Relaxed structures: MoSiC2

The amount of P in MoSiC2 was varied, by putting it in place of one C atom (3-fold site) in cells of 32 and 8 atoms. In each cell the atoms and the lattice relaxed.

P substituting for C (3-fold site) in MoSiC2 (P63mc), 6.25% P, relaxed in PBEsol (VASP):
{"group": "P3m1", "cell": {"a": 6.228, "c": 11.26}, "sites": [["C", "1b", "1/3", "2/3", 0.7564], ["C", "1c", "2/3", "1/3", 0.484], ["C", "1c", "2/3", "1/3", 0.9854], ["C", "3d", 0.1656, 0.3313, 0.4903], ["C", "3d", 0.1789, 0.3578, 0.9802], ["C", "3d", 0.3345, 0.1673, 0.7598], ["C", "3d", 0.5001, 0.0003, 0.2612], ["Mo", "1a", 0, 0, 0.0364], ["Mo", "1b", "1/3", "2/3", 0.5707], ["Mo", "3d", 0.3381, 0.169, 0.5713], ["Mo", "3d", 0.5013, 0.0026, 0.0705], ["P", "1a", 0, 0, 0.2408], ["Si", "1c", "2/3", "1/3", 0.3125], ["Si", "1c", "2/3", "1/3", 0.8129], ["Si", "3d", 0.1674, 0.3349, 0.8079], ["Si", "3d", 0.1817, 0.3635, 0.3231]]}

P substituting for C (3-fold site) in MoSiC2 (P63mc), 25% P, relaxed in PBEsol (VASP):
8
Lattice="1.5742 -2.7266 0 -3.1484 0 0 0 0 -11.9207" pbc="T T T"
C 0 0 -11.515
Si 0 0 -9.59
C -1.574 -0.909 -9.022
Mo -1.574 -0.909 -6.915
C 0 0 -5.987
Si 0 0 -4.159
P 0 -1.818 -2.902
Mo 0 -1.818 -0.548
